Relaxed structures: TiMoS2Se2

One point defect at a time was put into TiMoS2Se2: Ti vacancy; Mo vacancy; F interstitial. The perfect cell has 24 atoms. Its lattice was held, and the atoms relaxed.

TiMoS2Se2 (P3m1), relaxed in rVV10:
{"group": "P3m1", "cell": {"a": 3.362, "c": 12.567}, "sites": [["Mo", "1c", "2/3", "1/3", 0.2456], ["S", "1a", 0, 0, 0.1256], ["S", "1c", "2/3", "1/3", 0.6264], ["Se", "1a", 0, 0, 0.3809], ["Se", "1c", "2/3", "1/3", 0.8791], ["Ti", "1a", 0, 0, 0.7423]]}

A neutral Ti vacancy in TiMoS2Se2 (P3m1), 24-atom cell, relaxed in r2SCAN+D3(BJ) (doubtful: the cell, or its vacuum, may be too small for this result):
23
Lattice="6.6259 0 0 -3.313 5.7382 0 0 0 12.4962" pbc="T T T"
Se 3.728 1.668 0.886
Se 1.618 0.931 1.642
Se 3.311 3.863 1.642
Se 0.04 3.797 1.698
Ti 4.919 2.948 3.351
Ti -0.098 5.734 3.351
Ti 1.653 2.866 3.538
S 5.215 0.809 4.046
S 1.756 0.953 4.816
S 3.36 3.733 4.816
S -0.049 3.848 4.84
Se -1.579 2.81 7.73
Se 1.741 2.815 7.733
Se -3.236 5.688 7.731
Se 0.085 5.692 7.73
Mo 1.734 0.905 9.398
Mo 5.051 0.903 9.401
Mo 0.086 3.77 9.386
Mo 3.392 3.776 9.398
S -1.562 2.827 10.877
S 1.73 2.821 10.889
S -3.235 5.688 10.896
S 0.079 5.669 10.877

A neutral Ti vacancy in TiMoS2Se2 (P3m1), 24-atom cell, relaxed in rVV10 (doubtful: the cell, or its vacuum, may be too small for this result):
23
Lattice="6.7239 0 0 -3.3619 5.823 0 0 0 12.5671" pbc="T T T"
Se 3.782 1.693 0.858
Se 1.624 0.944 1.654
Se 0.042 3.852 1.696
Se 3.351 3.936 1.654
Ti 4.987 2.997 3.375
Ti -0.107 5.82 3.375
Ti 1.673 2.91 3.587
S 5.274 0.831 4.068
S 1.768 0.965 4.855
S 3.405 3.801 4.855
S -0.058 3.91 4.878
Se -1.595 2.847 7.752
Se 1.774 2.852 7.756
Se -3.276 5.768 7.752
Se 0.094 5.773 7.752
Mo 0.095 3.822 9.441
Mo 1.766 0.914 9.454
Mo 5.135 0.912 9.456
Mo 3.449 3.828 9.454
S -1.577 2.863 10.949
S 0.089 5.749 10.949
S 1.76 2.86 10.962
S -3.275 5.767 10.973

A neutral Mo vacancy in TiMoS2Se2 (P3m1), 24-atom cell, relaxed in r2SCAN+D3(BJ) (doubtful: the cell, or its vacuum, may be too small for this result):
23
Lattice="6.6259 0 0 -3.313 5.7382 0 0 0 12.4962" pbc="T T T"
Se 1.642 0.973 1.533
Se 4.955 0.965 1.515
Se -0.01 3.842 1.529
Se 3.294 3.842 1.529
Ti 3.298 0.015 3.211
Ti 6.611 0.015 3.211
Ti 1.642 2.88 3.226
Ti 4.955 2.889 3.19
S 4.955 0.99 4.642
S 1.642 0.959 4.671
S -0.016 3.839 4.661
S 3.3 3.839 4.661
Se 0.426 5.575 7.654
Se 2.857 5.575 7.654
Se -1.671 2.982 7.868
Se 1.642 2.491 7.981
Mo 0.127 3.793 9.501
Mo 3.156 3.793 9.501
Mo 4.955 0.995 9.568
S 0.043 0.1 10.762
S 3.24 0.1 10.762
S -1.671 2.984 10.957
S 1.642 3.047 11.097

A neutral Mo vacancy in TiMoS2Se2 (P3m1), 24-atom cell, relaxed in rVV10 (doubtful: the cell, or its vacuum, may be too small for this result):
23
Lattice="6.7239 0 0 -3.3619 5.823 0 0 0 12.5671" pbc="T T T"
Se 1.666 0.986 1.533
Se 5.028 0.975 1.506
Se -0.007 3.896 1.524
Se 3.339 3.896 1.524
Ti 3.347 0.014 3.244
Ti 6.709 0.014 3.244
Ti 5.028 2.931 3.212
Ti 1.666 2.921 3.272
S 1.666 0.972 4.715
S 5.028 1.008 4.676
S -0.019 3.896 4.7
S 3.351 3.896 4.7
Se 0.407 5.67 7.681
Se 2.925 5.67 7.681
Se -1.696 3.028 7.891
Se 1.666 2.543 7.977
Mo 5.028 1.009 9.626
Mo 0.127 3.852 9.559
Mo 3.205 3.852 9.559
S 0.046 0.096 10.834
S 3.286 0.096 10.834
S -1.696 3.028 11.032
S 1.666 3.067 11.158

A neutral F interstitial in TiMoS2Se2 (P3m1), 24-atom cell, relaxed in rVV10 (doubtful: the cell, or its vacuum, may be too small for this result):
25
Lattice="6.7239 0 0 -3.3619 5.823 0 0 0 12.5671" pbc="T T T"
Se 0.522 4.108 1.167
Se 2.879 4.108 1.167
Se 1.7 0.979 1.414
Se 5.062 1.384 1.805
F -1.662 4.33 2.683
Ti 1.7 2.822 3.169
Ti 0.013 5.701 3.16
Ti 3.387 5.701 3.16
Ti 5.062 2.708 3.943
S 1.7 0.873 4.618
S 0.169 3.77 4.776
S 3.231 3.77 4.776
S 5.062 0.622 4.875
Se 1.7 2.856 7.709
Se 5.062 2.862 7.72
Se 0.014 5.771 7.71
Se 3.386 5.771 7.71
Mo 1.7 0.915 9.401
Mo 5.062 0.921 9.405
Mo 0.02 3.834 9.407
Mo 3.381 3.834 9.407
S 1.7 2.845 10.897
S 5.062 2.868 10.927
S 0.018 5.782 10.914
S 3.383 5.782 10.914
